Relaxed structures from a DFT study of interstitial Ta in As2Se3 (C2/m)

They can include metastable forms and reference structures, such as a clean host or a free molecule. Learned potentials proposed many of the starting structures, and made any amorphous part.

A periodic cell (As40Se60Ta, charge +3), relaxed in r2SCAN+rVV10:
101
Lattice="-13.6814 0 -0.0324 -6.0329 9.333 -9.487 -6.0329 -9.333 -9.487" pbc="T T T"
Se -13.933 0.084 -18.631
As -16.321 0.101 -17.676
Se -18.724 0.02 -16.289
Se -11.866 -1.878 -16.236
Se -11.872 1.832 -16.23
Se -22.314 -0.062 -15.867
Se -15.486 -1.824 -15.826
Se -15.488 1.88 -15.846
As -10.835 -3.747 -14.854
As -17.73 -1.815 -14.871
As -10.862 -0.04 -14.879
As -17.729 1.894 -14.921
As -10.946 3.657 -14.84
As -21.197 2.156 -14.057
As -14.151 -3.783 -13.697
As -20.819 -2.001 -13.611
As -14.098 -0.018 -13.61
As -14.132 3.755 -13.632
Se -16.385 -3.754 -12.752
Se -19.852 3.895 -12.798
Se -9.523 -5.58 -12.724
Se -16.334 -0.016 -12.73
Se -16.359 3.705 -12.715
Se -9.292 -1.703 -12.492
Se -9.383 1.789 -12.538
Se -9.522 5.58 -12.521
Se -13.147 -5.63 -12.322
Se -13.167 5.605 -12.25
Se -19.906 -3.862 -12.244
Se -13.149 -1.898 -12.236
Se -19.856 -0.216 -12.245
Se -13.178 1.863 -12.162
As -15.574 -5.669 -10.917
As -15.488 -1.877 -10.868
As -15.495 1.861 -10.901
As -8.741 -7.414 -10.794
As -8.683 -3.746 -10.832
Ta -8.2 0.186 -10.767
As -15.617 5.57 -10.836
As -8.854 4.063 -10.708
As -8.765 7.618 -10.704
As -6.69 2.482 -10.352
Se -17.91 -5.637 -9.907
Se -11.04 -3.695 -9.865
Se -10.778 0.054 -9.924
Se -17.964 5.544 -9.85
Se -11.099 -7.422 -9.841
Se -17.902 -1.944 -9.813
Se -17.951 1.774 -9.815
Se -11.081 3.745 -9.796
Se -11.107 7.502 -9.792
Se -14.713 -7.511 -9.252
Se -14.675 -3.761 -9.293
Se -7.837 -5.63 -9.194
Se -7.78 -1.924 -9.234
Se -14.661 -0.041 -9.23
Se -14.721 3.715 -9.239
Se -14.734 7.429 -9.223
Se -7.901 5.712 -9.077
Se -7.787 1.396 -8.555
As -17.037 -3.756 -8.404
As -17.044 -7.563 -8.283
As -10.152 -1.874 -8.275
As -10.188 -5.583 -8.209
As -17.091 3.722 -8.221
As -17.074 7.423 -8.221
As -16.974 -0.105 -8.128
As -10.41 1.819 -8.089
As -10.246 5.733 -8.065
Se -12.644 -5.603 -6.87
Se -12.627 -1.919 -6.848
Se -12.634 1.868 -6.794
Se -5.789 -3.843 -6.717
Se -5.793 3.716 -6.674
Se -12.65 5.622 -6.718
Se -5.773 -0.132 -6.634
Se -9.389 -3.746 -6.362
Se -16.205 -1.885 -6.417
Se -16.234 1.836 -6.355
Se -16.275 5.586 -6.392
Se -9.519 -0.021 -6.256
Se -9.42 3.76 -6.278
Se -16.245 -5.612 -6.169
As -11.64 -3.76 -5.455
As -4.724 -1.961 -5.37
As -11.743 -0.089 -5.367
As -4.736 1.837 -5.3
As -11.602 3.793 -5.279
As -14.971 -3.491 -4.172
As -8.135 -1.882 -4.164
As -8.125 1.829 -4.197
As -14.905 3.689 -4.164
As -14.922 0.028 -4.129
Se -10.381 -1.888 -3.238
Se -3.495 -0.033 -3.189
Se -10.356 1.84 -3.231
Se -7.14 -0.027 -2.776
Se -13.93 1.862 -2.767
Se -13.909 -1.797 -2.727
As -9.536 -0.053 -1.372
Se -11.906 0.007 -0.348

A periodic cell (As40Se60Ta, charge +1), relaxed in r2SCAN+rVV10:
101
Lattice="-13.6814 0 -0.0324 -6.0329 9.333 -9.487 -6.0329 -9.333 -9.487" pbc="T T T"
Se -13.86 -0.043 -18.719
As -16.179 -0.122 -17.721
Se -18.701 -0.053 -16.425
Se -11.858 -1.875 -16.234
Se -11.854 1.855 -16.224
Se -15.482 -1.876 -15.85
Se -22.3 -0.038 -15.811
Se -15.342 1.674 -15.639
As -17.786 -1.872 -15.012
As -10.864 -0.001 -14.872
As -10.85 -3.748 -14.829
As -17.584 1.362 -14.759
As -10.855 3.714 -14.843
As -20.963 1.866 -13.659
As -20.9 -1.832 -13.618
As -14.013 -3.741 -13.513
As -13.898 3.684 -13.511
As -13.982 -0.017 -13.424
Se -16.281 3.712 -12.886
Se -9.488 -5.585 -12.71
Se -9.505 1.833 -12.665
Se -16.273 -3.687 -12.618
Se -9.462 -1.878 -12.623
Se -16.197 -0.075 -12.495
Se -9.686 5.564 -12.519
Se -19.934 -3.729 -12.269
Se -19.98 3.749 -12.313
Se -13.076 -5.634 -12.192
Se -19.915 0.015 -12.25
Se -13.132 5.602 -12.17
Se -12.987 -1.977 -12.09
Se -13.008 1.857 -12.067
As -8.649 -7.574 -10.871
As -8.659 -3.652 -10.898
As -8.778 3.745 -10.857
As -8.777 7.363 -10.861
As -15.528 -5.581 -10.784
As -15.484 -1.887 -10.774
As -15.588 5.639 -10.76
As -8.643 0.021 -10.732
As -15.497 1.787 -10.68
Se -11.077 -7.492 -9.895
Se -11.026 -3.74 -9.857
Se -17.881 -5.588 -9.788
Se -17.842 -1.888 -9.799
Se -17.879 1.824 -9.79
Se -11.071 3.679 -9.783
Se -17.942 5.584 -9.803
Se -11.11 7.465 -9.77
Se -10.99 -0.036 -9.745
Se -14.699 -7.529 -9.196
Se -7.89 -5.675 -9.172
Se -14.632 -3.796 -9.18
Se -7.759 -1.866 -9.193
Se -7.868 5.591 -9.198
Se -14.734 7.431 -9.215
Se -14.646 0.06 -9.114
Se -7.822 1.864 -9.144
Se -14.698 3.766 -9.098
As -10.21 -5.641 -8.586
As -17.028 -7.497 -8.219
As -16.983 -3.749 -8.174
As -17.047 0.001 -8.165
As -10.149 1.874 -8.196
As -17.025 3.744 -8.169
As -10.175 5.566 -8.169
As -17.1 7.455 -8.183
As -10.055 -1.863 -8.062
Se -13.072 -5.338 -6.86
Se -12.613 -1.694 -6.855
Se -5.723 -3.743 -6.779
Se -12.675 5.537 -6.79
Se -5.772 -0.02 -6.738
Se -12.62 1.893 -6.712
Se -5.826 3.732 -6.694
Se -9.08 -3.738 -6.339
Se -16.199 -1.869 -6.293
Se -9.366 -0.029 -6.28
Se -16.255 1.877 -6.301
Se -9.389 3.761 -6.3
Se -16.27 5.61 -6.336
Se -16.254 -5.631 -6.247
Ta -10.79 -5.484 -5.981
As -4.777 -1.895 -5.37
As -11.633 0.032 -5.362
As -11.627 3.744 -5.368
As -12.53 -3.599 -5.287
As -4.806 1.875 -5.331
As -15.017 -3.742 -4.19
As -14.959 -0.032 -4.166
As -14.922 3.734 -4.192
As -8.154 -1.924 -4.131
As -8.052 1.851 -4.09
Se -10.368 -1.924 -3.174
Se -3.513 -0.017 -3.19
Se -10.307 1.868 -3.207
Se -14.02 -1.89 -2.752
Se -13.95 1.855 -2.769
Se -7.113 -0.021 -2.737
As -9.573 -0.012 -1.371
Se -11.907 0.023 -0.331

A periodic cell (As40Se60Ta, charge -1), relaxed in r2SCAN+rVV10:
101
Lattice="-13.6814 0 -0.0324 -6.0329 9.333 -9.487 -6.0329 -9.333 -9.487" pbc="T T T"
Se -13.877 -0.046 -18.726
As -16.231 -0.031 -17.718
Se -18.649 0.005 -16.257
Se -11.801 1.877 -16.212
Se -11.854 -1.838 -16.138
Se -15.433 -1.886 -15.842
Se -22.24 -0.011 -15.804
Se -15.352 1.841 -15.747
As -17.658 -1.879 -14.875
As -17.614 1.861 -14.89
As -10.828 -3.734 -14.828
As -10.767 0.024 -14.79
As -11.607 3.829 -14.694
As -14.097 -3.728 -13.656
As -14.142 0.025 -13.66
As -21.031 1.904 -13.702
As -14.222 3.726 -13.724
As -20.893 -1.855 -13.628
Se -9.478 -5.595 -12.677
Se -16.32 -3.73 -12.727
Se -9.463 -1.872 -12.675
Se -16.371 -0.028 -12.712
Se -9.556 1.873 -12.675
Se -16.584 3.725 -12.604
Se -9.997 5.602 -12.424
Se -13.11 -5.613 -12.271
Se -19.892 -3.736 -12.271
Se -13.097 -1.856 -12.27
Se -19.93 -0.025 -12.276
Se -13.193 1.89 -12.277
Se -20.083 3.766 -12.304
Se -13.39 5.599 -12.217
As -15.756 5.6 -10.999
As -15.458 -5.66 -10.888
As -15.455 -1.801 -10.873
As -8.74 3.743 -10.862
As -8.74 7.463 -10.86
As -8.683 -7.467 -10.849
As -8.583 -3.736 -10.762
As -8.684 -0.002 -10.846
As -15.639 1.949 -10.841
Se -11.031 -7.415 -9.797
Se -17.832 -5.566 -9.794
Se -17.826 -1.902 -9.794
Se -11.023 -0.057 -9.797
Se -17.955 1.793 -9.752
Se -11.131 3.669 -9.755
Se -11.135 7.533 -9.757
Se -10.962 -3.738 -9.734
Se -18.101 5.603 -9.704
Se -14.647 -7.497 -9.258
Se -14.546 -3.741 -9.314
Se -14.646 0.031 -9.25
Se -7.726 -5.627 -9.239
Se -7.726 -1.843 -9.243
Se -7.841 1.919 -9.237
Se -14.78 3.759 -9.248
Se -7.906 5.601 -9.209
Se -14.777 7.456 -9.249
As -16.85 -3.735 -8.407
As -16.965 -7.487 -8.167
As -10.103 -5.614 -8.166
As -10.1 -1.864 -8.169
As -16.957 0.028 -8.165
As -10.188 1.904 -8.227
As -17.096 3.789 -8.211
As -10.239 5.604 -8.201
As -17.104 7.43 -8.216
Se -12.488 -5.621 -6.863
Se -5.939 -3.727 -6.886
Se -12.489 -1.854 -6.863
Se -12.62 1.866 -6.769
Se -5.77 -0.016 -6.734
Se -12.678 5.606 -6.743
Se -5.83 3.707 -6.649
Se -9.408 3.755 -6.356
Se -16.264 5.6 -6.385
Se -15.883 -5.681 -6.292
Se -9.323 -3.739 -6.266
Se -15.882 -1.796 -6.285
Se -9.33 0.022 -6.256
Se -16.219 1.879 -6.318
As -11.651 -3.736 -5.392
As -11.59 0.008 -5.401
As -11.634 3.748 -5.387
Ta -3.417 -3.742 -5.302
As -4.75 1.841 -5.31
As -5.574 -1.962 -5.2
As -14.54 -3.734 -4.514
As -8.204 -1.868 -4.241
As -15.016 -0.042 -4.22
As -8.127 1.838 -4.181
As -14.873 3.723 -4.14
Se -3.537 -0.009 -3.185
Se -10.355 1.899 -3.234
Se -10.544 -1.855 -3.124
Se -14.059 -1.896 -2.822
Se -7.179 -0.024 -2.786
Se -13.911 1.893 -2.785
As -9.59 -0.074 -1.346
Se -11.923 0.072 -0.264

A periodic cell (As40Se60Ta, net moment 1 μB), relaxed in r2SCAN+rVV10:
101
Lattice="-13.6814 0 -0.0324 -6.0329 9.333 -9.487 -6.0329 -9.333 -9.487" pbc="T T T"
Se -13.873 -0.015 -18.723
As -16.201 -0.091 -17.754
Se -18.725 -0.056 -16.47
Se -11.837 -1.858 -16.293
Se -11.855 1.874 -16.261
Se -15.5 -1.862 -15.894
Se -22.29 -0.015 -15.855
Se -15.358 1.67 -15.652
As -17.808 -1.85 -15.048
As -10.823 -3.711 -14.88
As -10.855 0.012 -14.928
As -10.863 3.728 -14.868
As -17.622 1.404 -14.8
As -20.977 1.894 -13.684
As -20.907 -1.821 -13.632
As -13.934 3.62 -13.561
As -13.998 -3.702 -13.543
As -13.998 -0.02 -13.467
Se -16.293 3.691 -12.885
Se -9.491 -5.557 -12.718
Se -9.517 1.85 -12.689
Se -16.263 -3.664 -12.647
Se -9.469 -1.863 -12.64
Se -16.217 -0.073 -12.516
Se -9.695 5.594 -12.534
Se -19.933 -3.713 -12.292
Se -19.933 0.037 -12.253
Se -19.985 3.777 -12.337
Se -13.146 5.568 -12.305
Se -13.056 -5.55 -12.201
Se -12.983 -1.939 -12.113
Se -13.013 1.812 -12.097
As -8.653 -7.545 -10.874
As -8.682 -3.65 -10.906
As -8.795 3.786 -10.91
As -15.57 5.64 -10.879
As -8.793 7.393 -10.889
As -15.512 -5.557 -10.813
As -15.49 -1.864 -10.798
As -8.63 0.045 -10.75
As -15.506 1.796 -10.722
Se -11.084 -7.463 -9.932
Se -11.027 -3.73 -9.872
Se -17.917 5.613 -9.866
Se -17.87 -5.564 -9.826
Se -17.837 -1.869 -9.818
Se -17.874 1.847 -9.814
Se -11.079 3.689 -9.821
Se -11.122 7.481 -9.808
Se -10.989 -0.045 -9.735
Se -14.688 7.445 -9.314
Se -14.681 -7.503 -9.23
Se -7.913 -5.632 -9.155
Se -14.62 -3.768 -9.204
Se -7.767 -1.832 -9.198
Se -7.823 1.89 -9.17
Se -14.683 3.783 -9.155
Se -7.882 5.614 -9.228
Se -14.652 0.074 -9.136
As -10.237 -5.626 -8.569
As -17.016 -7.512 -8.289
As -17.079 7.52 -8.307
As -16.957 -3.743 -8.195
As -17.043 0.027 -8.191
As -10.146 1.92 -8.225
As -16.986 3.79 -8.202
As -10.186 5.598 -8.201
As -10.051 -1.797 -8.071
Se -13.126 -5.276 -6.864
Se -5.701 -3.715 -6.812
Se -12.639 -1.648 -6.839
Se -5.777 0.007 -6.765
Se -12.687 5.553 -6.808
Se -12.624 1.925 -6.72
Se -5.815 3.77 -6.74
Se -16.237 5.625 -6.352
Se -9.029 -3.723 -6.271
Se -16.195 -1.838 -6.306
Se -9.361 0.003 -6.302
Se -16.253 1.9 -6.323
Se -9.379 3.788 -6.347
Se -16.259 -5.605 -6.245
Ta -10.846 -5.507 -6.03
As -4.773 -1.865 -5.393
As -11.629 0.077 -5.37
As -4.814 1.913 -5.378
As -11.602 3.77 -5.385
As -12.527 -3.557 -5.289
As -8.285 -2.15 -4.408
As -14.985 -3.701 -4.227
As -14.958 0.008 -4.173
As -14.937 3.772 -4.228
As -7.95 1.87 -4.072
Se -10.242 1.907 -3.255
Se -10.376 -1.928 -3.237
Se -3.518 0.034 -3.188
Se -14.026 -1.846 -2.761
Se -13.952 1.886 -2.786
Se -7.088 0.085 -2.674
As -9.395 -0.005 -1.475
Se -11.904 0.038 -0.348

A periodic cell (As40Se60Ta, charge +2, net moment 1 μB), relaxed in r2SCAN+rVV10:
101
Lattice="-13.6814 0 -0.0324 -6.0329 9.333 -9.487 -6.0329 -9.333 -9.487" pbc="T T T"
Se -13.915 -0.039 -18.653
As -16.288 -0.008 -17.652
Se -11.865 -1.936 -16.257
Se -18.7 -0.008 -16.261
Se -11.835 1.773 -16.215
Se -22.287 -0.038 -15.87
Se -15.464 -1.865 -15.814
Se -15.471 1.836 -15.799
As -10.844 -3.755 -14.864
As -17.697 -1.879 -14.854
As -10.863 -0.116 -14.904
As -17.722 1.865 -14.892
As -10.713 3.266 -14.631
As -14.123 -3.733 -13.68
As -14.138 3.744 -13.665
As -20.901 -1.887 -13.571
As -14.08 0.037 -13.646
As -20.888 1.842 -13.494
Se -9.408 5.634 -12.877
Se -16.34 -3.722 -12.742
Se -16.315 -0.003 -12.673
Se -16.365 3.713 -12.706
Se -9.488 -5.608 -12.647
Se -9.464 -1.879 -12.619
Se -9.468 1.772 -12.583
Se -13.105 -1.859 -12.287
Se -13.093 1.89 -12.263
Se -13.151 5.62 -12.313
Se -13.166 -5.619 -12.244
Se -19.924 -3.753 -12.217
Se -19.9 -0.06 -12.176
Se -19.889 3.679 -12.081
As -15.504 -1.777 -10.955
As -15.502 -5.699 -10.904
As -15.627 5.611 -10.883
As -8.762 -7.473 -10.819
As -8.693 -3.745 -10.763
As -8.725 -0.057 -10.761
As -15.498 1.908 -10.795
As -8.704 3.683 -10.654
As -8.746 7.533 -10.735
Se -17.935 -5.606 -9.883
Se -17.874 -1.854 -9.914
Se -11.094 -7.451 -9.809
Se -11.048 -3.734 -9.789
Se -11.062 -0.036 -9.79
Se -17.852 1.834 -9.8
Se -11.085 3.708 -9.772
Se -17.924 5.552 -9.814
Se -11.1 7.461 -9.799
Se -14.698 -7.503 -9.243
Se -7.853 -5.642 -9.153
Se -14.714 -3.793 -9.239
Se -7.821 -1.871 -9.18
Se -14.632 0.023 -9.249
Se -14.678 3.737 -9.182
Se -14.717 7.452 -9.231
Se -7.866 1.908 -9.141
Se -7.88 5.585 -9.105
As -17.03 -3.741 -8.628
As -17.018 -7.594 -8.253
As -10.192 -5.627 -8.206
As -10.186 -1.888 -8.16
As -16.941 0.065 -8.17
As -16.993 3.752 -8.206
As -10.228 5.608 -8.155
As -17.024 7.423 -8.206
As -10.257 1.868 -8.149
Se -6.138 -3.476 -6.879
Se -5.8 0.169 -6.858
Se -12.669 -5.612 -6.766
Se -12.583 -1.891 -6.808
Se -12.651 1.851 -6.754
Se -5.809 3.741 -6.729
Se -12.677 5.605 -6.726
Se -15.902 -1.778 -6.379
Se -9.417 -3.754 -6.263
Se -9.4 0.004 -6.293
Se -16.228 1.844 -6.319
Se -9.438 3.734 -6.305
Se -16.244 5.599 -6.338
Se -16.181 -5.759 -6.203
Ta -3.82 -3.517 -5.962
As -11.666 -3.761 -5.384
As -11.652 -0.025 -5.393
As -4.814 1.891 -5.381
As -11.665 3.742 -5.356
As -5.689 -1.746 -5.287
As -8.21 -1.877 -4.178
As -8.133 1.832 -4.161
As -14.938 -0.026 -4.089
As -14.888 3.72 -4.1
As -14.668 -3.773 -4.01
Se -10.368 1.848 -3.22
Se -10.498 -1.892 -3.071
Se -3.491 -0.03 -3.134
Se -13.906 -1.856 -2.658
Se -7.194 -0.027 -2.747
Se -13.932 1.871 -2.716
As -9.588 -0.093 -1.394
Se -11.931 -0.005 -0.301

A periodic cell (As20Se30Ta, charge +3), relaxed in r2SCAN+rVV10 with forces of up to 0.13 eV/Å left:
51
Lattice="-0.8078 0 9.4708 6.8407 -9.333 0.0162 6.8407 9.333 0.0162" pbc="T T T"
Se 4.985 -5.545 0.203
Se 5.03 -1.869 0.177
Se 11.851 0.132 0.218
Se 5.024 5.579 0.204
Se 4.995 1.798 0.277
As 2.633 1.726 1.233
As 9.751 -4.139 1.273
As 2.655 -1.821 1.338
As 9.741 0.401 1.292
As 9.432 3.908 1.263
Ta 8.72 -1.88 2.202
Se 7.013 -7.467 2.641
Se 6.923 -3.766 2.606
Se 7.166 7.513 2.617
Se 7.113 3.838 2.774
Se 6.967 -0.031 2.925
Se 3.489 -3.682 3.12
Se 3.416 0.051 3.147
Se 10.341 1.926 3.142
Se 3.387 3.717 3.148
Se 10.835 -1.937 3.274
As 7.904 -5.573 3.955
As 1.155 0.051 4.019
As 8.118 5.704 4.094
As 8.155 2.074 4.184
As 7.792 -1.588 4.634
As 11.544 -0.129 5.239
As 4.881 -5.572 5.401
As 4.884 -1.851 5.434
As 4.803 5.575 5.429
As 4.946 1.845 5.48
Se 9.234 -0.086 6.086
Se 9.403 3.745 6.092
Se 2.578 -1.822 6.248
Se 2.653 1.922 6.187
Se 9.381 -3.75 6.313
Se 5.694 7.484 6.694
Se 5.656 -7.452 6.814
Se 5.732 -3.743 6.84
Se 5.749 -0.005 6.924
Se 5.801 3.702 6.901
As 3.279 -3.608 8.11
As 9.927 -1.975 8.11
As 3.299 -0.032 8.111
As 10.259 2.025 8.149
As 3.38 3.597 8.081
Se 7.593 -1.885 9.064
Se 7.831 -5.592 9.177
Se 0.915 -0.004 9.154
Se 7.76 5.667 9.183
Se 7.743 1.862 9.303

A periodic cell (As40Se60Ta, charge +3), relaxed in r2SCAN+rVV10:
101
Lattice="-13.6814 0 -0.0324 -6.0329 9.333 -9.487 -6.0329 -9.333 -9.487" pbc="T T T"
Se -13.803 0.081 -18.711
As -15.941 0.366 -17.671
Ta -17.002 -1.903 -16.747
Se -11.675 -1.856 -16.327
Se -11.805 1.863 -16.274
Se -18.728 -0.077 -16.069
Se -15.314 1.95 -15.861
Se -22.228 0.016 -15.79
Se -14.86 -1.943 -15.747
As -10.799 0.025 -14.876
As -10.858 3.737 -14.901
As -10.786 -3.72 -14.85
As -17.44 2.134 -14.67
As -17.901 -1.591 -14.307
As -14.114 -0.058 -13.688
As -21.007 1.866 -13.657
As -20.884 -1.854 -13.612
As -14.046 3.709 -13.609
As -14.077 -3.786 -13.529
Se -16.444 -0.055 -12.882
Se -16.387 3.744 -12.887
Se -9.513 -5.612 -12.687
Se -9.501 -1.866 -12.694
Se -9.555 1.894 -12.705
Se -9.5 5.612 -12.66
Se -16.317 -3.774 -12.631
Se -13.11 -1.855 -12.273
Se -19.983 3.731 -12.252
Se -20.003 -3.738 -12.183
Se -20.056 0.046 -12.164
Se -13.169 1.852 -12.209
Se -13.12 5.541 -12.217
Se -13.045 -5.657 -12.099
As -8.635 -7.365 -10.854
As -8.73 -3.674 -10.856
As -8.758 -0.037 -10.875
As -8.655 3.631 -10.878
As -8.852 7.463 -10.859
As -15.537 -5.634 -10.783
As -15.598 -1.933 -10.763
As -15.581 1.875 -10.665
As -15.57 5.669 -10.748
Se -11.196 7.444 -9.883
Se -17.886 -5.636 -9.809
Se -11.124 -3.71 -9.829
Se -17.929 -1.88 -9.83
Se -11.164 -0.002 -9.836
Se -11.037 3.771 -9.785
Se -11.052 -7.506 -9.728
Se -17.97 1.898 -9.74
Se -17.913 5.637 -9.745
Se -14.643 -7.479 -9.151
Se -7.849 -5.524 -9.214
Se -14.692 -3.675 -9.183
Se -7.887 -1.836 -9.239
Se -14.736 0.048 -9.168
Se -7.871 1.802 -9.22
Se -14.705 3.663 -9.204
Se -7.756 5.498 -9.24
Se -14.601 7.366 -9.245
As -10.232 1.714 -8.261
As -16.993 -7.461 -8.185
As -10.208 -5.422 -8.229
As -17.069 -3.74 -8.203
As -10.248 -1.832 -8.215
As -17.099 0.004 -8.156
As -9.88 5.201 -8.207
As -17.097 3.723 -8.148
As -17.003 7.472 -8.146
Se -5.801 -3.727 -6.794
Se -12.676 -1.813 -6.793
Se -12.68 1.852 -6.791
Se -12.727 5.506 -6.828
Se -5.831 -0.011 -6.748
Se -5.789 3.74 -6.742
Se -12.577 -5.507 -6.641
Se -9.383 -3.658 -6.396
Se -9.436 0.003 -6.365
Se -16.254 -5.579 -6.35
Se -16.271 -1.864 -6.337
Se -16.294 1.837 -6.315
Se -9.402 3.661 -6.343
Se -16.204 5.581 -6.286
As -11.693 3.735 -5.473
As -11.599 -3.612 -5.376
As -4.825 -1.876 -5.376
As -11.689 0.019 -5.429
As -4.846 1.854 -5.364
As -14.92 -3.706 -4.155
As -8.048 -1.882 -4.079
As -14.933 -0.032 -4.144
As -14.924 3.752 -4.145
As -7.971 1.83 -4.004
Se -10.273 -1.842 -3.158
Se -3.474 -0.019 -3.154
Se -10.24 1.851 -3.128
Se -13.947 -1.871 -2.755
Se -7.016 -0.038 -2.681
Se -13.962 1.866 -2.725
As -9.492 0.004 -1.297
Se -11.826 -0.035 -0.296

A periodic cell (As20Se30Ta, charge +3), relaxed in r2SCAN+rVV10 with forces of up to 0.15 eV/Å left:
51
Lattice="-0.8078 0 9.4708 6.8407 -9.333 0.0162 6.8407 9.333 0.0162" pbc="T T T"
Se 5.184 -1.867 0.232
Se 5.096 -5.544 0.339
Se 5.097 1.813 0.342
Se 11.75 -0.049 0.428
Se 4.907 5.65 0.414
As 9.506 -4.071 1.248
As 9.508 0.336 1.247
As 2.741 -1.866 1.308
As 2.676 1.712 1.298
As 9.515 3.888 1.311
Ta 8.08 -1.867 1.809
Se 6.999 -7.578 2.492
Se 6.999 3.843 2.492
Se 7.103 7.466 2.576
Se 6.681 -3.682 2.837
Se 6.68 -0.05 2.831
Se 10.062 1.795 3.141
Se 3.219 3.802 3.128
Se 3.352 -3.799 3.287
Se 10.113 -1.867 3.329
Se 3.351 0.066 3.282
As 7.749 -5.672 3.875
As 7.751 1.936 3.873
As 1.052 -0.002 3.983
As 7.893 5.6 4
As 8.572 -1.867 5.147
As 4.914 -5.624 5.402
As 4.933 -1.866 5.369
As 4.918 1.895 5.404
As 11.832 -0.019 5.479
As 4.992 5.621 5.463
Se 9.495 -3.799 6.297
Se 2.713 -1.864 6.284
Se 9.496 0.066 6.297
Se 2.682 1.932 6.314
Se 9.519 3.67 6.332
Se 5.869 -3.785 6.743
Se 5.873 0.052 6.743
Se 5.859 -7.508 6.829
Se 5.861 3.776 6.831
Se 5.933 7.467 6.821
As 3.467 -3.676 8.115
As 3.471 -0.058 8.114
As 10.279 2.106 8.229
As 3.437 3.493 8.215
As 10.172 -1.867 8.315
Se 7.669 -1.871 8.813
Se 7.861 -5.707 9.114
Se 7.86 1.974 9.115
Se 1.079 -0.087 9.162
Se 7.918 5.683 9.177

A periodic cell (As40Se60Ta, charge +3), relaxed in r2SCAN+rVV10:
101
Lattice="-13.6814 0 -0.0324 -6.0329 9.333 -9.487 -6.0329 -9.333 -9.487" pbc="T T T"
Se -13.916 -0.003 -18.548
As -16.293 0.019 -17.574
Se -11.861 -1.869 -16.267
Se -11.901 1.788 -16.348
Se -18.705 0.007 -16.216
Se -15.484 -1.871 -15.769
Se -22.33 0.036 -15.826
Se -15.495 1.883 -15.776
As -11.024 3.708 -15.031
As -10.906 -3.739 -14.904
As -10.912 0.006 -14.906
As -17.733 1.885 -14.858
As -17.707 -1.867 -14.817
As -14.102 -3.738 -13.634
As -21.006 -1.873 -13.645
As -14.097 -0.008 -13.642
As -21.021 1.889 -13.601
As -14.074 3.756 -13.603
Se -16.355 -3.762 -12.737
Se -16.344 0.023 -12.731
Se -16.322 3.752 -12.67
Se -9.553 -5.634 -12.598
Se -9.54 -1.863 -12.641
Se -9.541 1.908 -12.599
Se -9.503 5.547 -12.614
Se -20.008 -3.771 -12.293
Se -20 0.033 -12.297
Se -13.133 -5.606 -12.215
Se -13.158 -1.868 -12.24
Se -13.125 1.872 -12.224
Se -19.947 3.751 -12.206
Se -13.125 5.608 -12.187
As -15.71 -1.87 -10.974
As -15.539 -5.721 -10.894
As -15.525 1.981 -10.908
As -8.789 -3.74 -10.819
As -8.775 -0.008 -10.819
As -15.534 5.651 -10.831
As -8.739 -7.373 -10.607
As -8.737 3.629 -10.622
As -8.717 7.466 -10.568
Se -18.181 -1.874 -10.269
Se -17.928 -5.662 -9.9
Se -17.919 1.921 -9.926
Se -11.11 -3.725 -9.783
Se -11.099 -0.022 -9.791
Se -17.926 5.648 -9.849
Se -11.1 -7.445 -9.729
Se -11.093 3.704 -9.743
Se -11.085 7.468 -9.733
Se -14.704 -7.484 -9.199
Se -14.776 -3.719 -9.206
Se -7.867 -1.866 -9.189
Se -14.769 -0.016 -9.237
Se -14.707 3.763 -9.201
Se -14.683 7.47 -9.182
Se -7.874 -5.582 -9.123
Se -7.868 1.855 -9.126
Se -7.885 5.613 -9.058
As -16.969 0.267 -8.359
As -17.068 -7.568 -8.262
As -16.968 -4.001 -8.339
As -17.07 3.838 -8.274
As -10.222 -1.865 -8.175
As -17.047 7.465 -8.215
As -10.269 -5.564 -8.116
As -10.262 1.835 -8.122
As -10.258 5.584 -8.097
Ta -18.426 -1.867 -7.769
Se -12.686 -5.592 -6.795
Se -12.702 -1.864 -6.82
Se -12.686 1.858 -6.807
Se -5.876 3.805 -6.839
Se -6.114 -3.681 -6.652
Se -6.1 -0.04 -6.671
Se -12.678 5.598 -6.729
Se -16.418 -5.511 -6.452
Se -16.402 1.773 -6.473
Se -9.488 -3.73 -6.267
Se -9.485 -0.004 -6.27
Se -9.47 3.711 -6.299
Se -16.297 5.552 -6.349
Se -16.47 -1.863 -6.184
As -4.963 1.897 -5.545
As -11.743 -3.707 -5.414
As -11.745 -0.017 -5.421
As -11.706 3.721 -5.378
As -4.398 -1.864 -4.353
As -8.055 -1.863 -4.127
As -8.071 1.855 -4.109
As -15.002 3.699 -4.11
As -14.836 -3.726 -4.034
As -14.844 -0.008 -4.032
Se -10.291 -1.86 -3.18
Se -10.311 1.851 -3.168
Se -3.472 0.058 -3.124
Se -13.892 -1.867 -2.665
Se -7.091 0.005 -2.715
Se -13.928 1.848 -2.711
As -9.505 -0.05 -1.34
Se -11.887 -0.048 -0.361
